Trigonal Al7P2Bi3Sb2 from first principles

Al7P2Bi3Sb2 was derived from Al7P2As3Sb2 (R3m; itself made from AlAs by substitution) by replacing As by Bi.

We optimised the atoms and lattice with plane-wave r2SCAN in our DFT code, keeping the symmetry. For comparison we relaxed it with the hybrid HSE06 (our DFT code) and PBEsol (our DFT code).

Computing times, on virtual CPUs of a shared AMD EPYC server
Method | k-points | One run
r2SCAN (our DFT code) | 7×7×7 | 3 min on 1 CPU
PBEsol (our DFT code) | 7×7×7 | 2.3 min on 1 CPU
r2SCAN+rVV10 (VASP) | 7×7×7 | not given
B3PW91 (VASP) | 4×4×4 | not given
HSE06 (our DFT code) | 7×7×7 | 75 s on 16 CPUs
One run is the wall time to compute the 14-atom cell from scratch, at fixed geometry with those k-points, plus any analysis of its bands, orbitals and charges, which differs between methods.

Spin-orbit coupling is left out of the properties listed below, though the crystal holds Bi and Sb. The formation energy's elemental references include orthorhombic P.

The crystal is trigonal (R3m). Its primitive cell in extended XYZ format, in Å:
14
Lattice="-4.2785 0 0 -2.1393 0 -3.7053 2.1393 -24.5593 1.2351" pbc="T T T"
Al 0 -0.006 0
Al 0 -20.963 0
Al -2.139 -17.948 -1.235
Al -4.279 -14.174 -2.47
Al 0 -10.402 0
Al -2.139 -6.631 -1.235
Al -4.279 -3.616 -2.47
P -2.139 -20.323 -1.235
P -4.279 -5.996 -2.47
Bi -4.279 -16.903 -2.47
Bi 0 -13.138 0
Bi -2.139 -9.372 -1.235
Sb 0 -23.632 0
Sb 0 -2.671 0

Band gap (eV): r2SCAN gives 0.00, HSE06 gives 0.18, PBEsol gives 0.00
Formation energy (eV/atom): r2SCAN gives −0.195, HSE06 gives −0.210, PBEsol gives −0.067
Volume per atom (Å³): r2SCAN gives 27.81, HSE06 gives 27.66, PBEsol gives 27.58
Highest TO phonon at Γ (cm⁻¹): r2SCAN gives 426, PBEsol gives 417

It has no band gap in r2SCAN. The hybrid B3PW91 in the program VASP disagrees on the band gap, giving 0.57 eV. MN12-L in the program VASP has no result, as it failed a test of convergence.

At 0 K, r2SCAN finds no imaginary vibration at the zone centre.